Monoclinic Al3AsSb2 from first principles

Al3AsSb2 was derived from In3AsSb2 (Imm2; itself made from InSb by substitution) by replacing In by Al, then rearranging the As and Sb atoms into a pattern of space group Cc.

How was it computed?
r2SCAN: meta-GGA DFT (VASP), gave the structure
HSE06@PBE: hybrid DFT (GPAW), at the r2SCAN geometry
PBEsol: plane-wave DFT (VASP), relaxed for itself
PET-OMat-S: machine-learned potential, relaxed for itself

Computing times, on virtual CPUs of a shared server
Method | k-points | One run
r2SCAN (VASP) | 4×4×4 | not given
r2SCAN (GPAW) | 4×4×4 | 5.8 min on 8 CPUs
PBEsol (VASP) | 4×4×4 | not given
SCAN (VASP) | 4×4×4 | not given
HSE06@PBE (GPAW) | 2×2×2 | 2.5 min on 2 CPUs
PET-OMat-S | n/a | under 1 s on 1 CPU
One run is the wall time to compute the 12-atom cell from scratch, at fixed geometry with those k-points, plus any analysis of its bands, orbitals and charges, which differs between methods.

Where are the atoms?
The crystal is monoclinic, Cc (No. 9), with a = 7.360 Å, b = 12.759 Å, c = 7.352 Å, β = 109.3°. Its sites are As 4a (0.210, 0.0794, 0.373); Sb 4a (0.210, 0.4150, 0.374), 4a (0.210, 0.2469, 0.874); Al 4a (0.066, 0.5832, 0.491), 4a (0.096, 0.0744, 0.013), 4a (0.091, 0.2385, 0.492).

What does the calculation predict?
Property | Method and value
Band gap (eV) | r2SCAN gives 1.50, HSE06@PBE gives 1.77, PBEsol gives 1.11
Formation energy (eV/atom) | r2SCAN gives −0.363, PBEsol gives −0.204, PET-OMat-S gives −0.245
Volume per atom (Å³) | r2SCAN gives 27.14, PBEsol gives 27.02, PET-OMat-S gives 27.80
Bulk modulus (GPa) | PET-OMat-S gives 54
Harmonic-mean hole mass (m_e) | r2SCAN gives 0.22, PBEsol gives 0.19

In r2SCAN the gap is indirect; the valence edge is mainly Sb p; the conduction edge is mainly Al p and Sb s.

What is known of its stability?
At 0 K, PET-OMat-S finds no imaginary vibration at the zone centre.